Relaxed structures: TaCo3

Films of TaCo3 with (111) faces were cut to different thicknesses. Each has the bulk's composition, and bare surfaces. The in-plane lattice was held at the bulk's, and all atoms relaxed.

TaCo3 (Pm-3m), relaxed in PBE (GPAW):
{"group": "Pm-3m", "cell": {"a": 3.64}, "sites": [["Co", "3c", 0, 0.5, 0.5], ["Ta", "1a", 0, 0, 0]]}

The (111) surface of TaCo3 (Pm-3m), 4.2 Å film, relaxed in PBE (GPAW):
8
Lattice="5.148 0 0 -2.574 4.4583 0 0 0 15.0981" pbc="T T F"
Co 0 1.504 6.564
Ta 2.574 1.486 6.573
Co -1.272 3.706 6.564
Co 1.272 3.706 6.564
Co 1.302 0.752 8.534
Co 3.846 0.752 8.534
Ta 0 2.972 8.525
Co 2.574 2.955 8.534

The (111) surface of TaCo3 (Pm-3m), 6.3 Å film, relaxed in PBE (GPAW):
12
Lattice="5.148 0 0 -2.574 4.4583 0 0 0 17.1962" pbc="T T F"
Ta 2.574 1.486 6.548
Co 0 1.482 6.557
Co -1.29 3.717 6.557
Co 1.29 3.717 6.557
Co 1.287 0.743 8.598
Co 3.861 0.743 8.598
Ta 0 2.972 8.598
Co 2.574 2.972 8.598
Ta 0 0 10.648
Co 2.574 0.004 10.639
Co 1.29 2.227 10.639
Co 3.858 2.227 10.639

The (111) surface of TaCo3 (Pm-3m), 8.4 Å film, relaxed in PBE (GPAW):
16
Lattice="5.148 0 0 -2.574 4.4583 0 0 0 19.2943" pbc="T T F"
Co 0 1.468 6.555
Ta 2.574 1.486 6.562
Co -1.303 3.724 6.555
Co 1.303 3.724 6.555
Co 1.302 0.752 8.599
Co 3.846 0.752 8.599
Ta 0 2.972 8.555
Co 2.574 2.954 8.599
Ta 0 0 10.739
Co 2.574 0.018 10.695
Co 1.302 2.22 10.695
Co 3.846 2.22 10.695
Co 0 1.504 12.74
Ta 2.574 1.486 12.732
Co -1.271 3.706 12.74
Co 1.271 3.706 12.74

The (111) surface of TaCo3 (Pm-3m), 10.5 Å film, relaxed in PBE (GPAW):
20
Lattice="5.148 0 0 -2.574 4.4583 0 0 0 21.3924" pbc="T T F"
Co 0 1.47 6.553
Ta 2.574 1.486 6.554
Co -1.301 3.723 6.553
Co 1.301 3.723 6.553
Co 1.305 0.753 8.598
Co 3.843 0.753 8.598
Ta 0 2.972 8.564
Co 2.574 2.951 8.598
Ta 0 0 10.696
Co 2.574 0 10.696
Co -1.287 2.229 10.696
Co 1.287 2.229 10.696
Co 0 1.507 12.795
Ta 2.574 1.486 12.828
Co -1.269 3.705 12.795
Co 1.269 3.705 12.795
Co 1.273 0.735 14.839
Co 3.875 0.735 14.839
Ta 0 2.972 14.838
Co 2.574 2.988 14.839
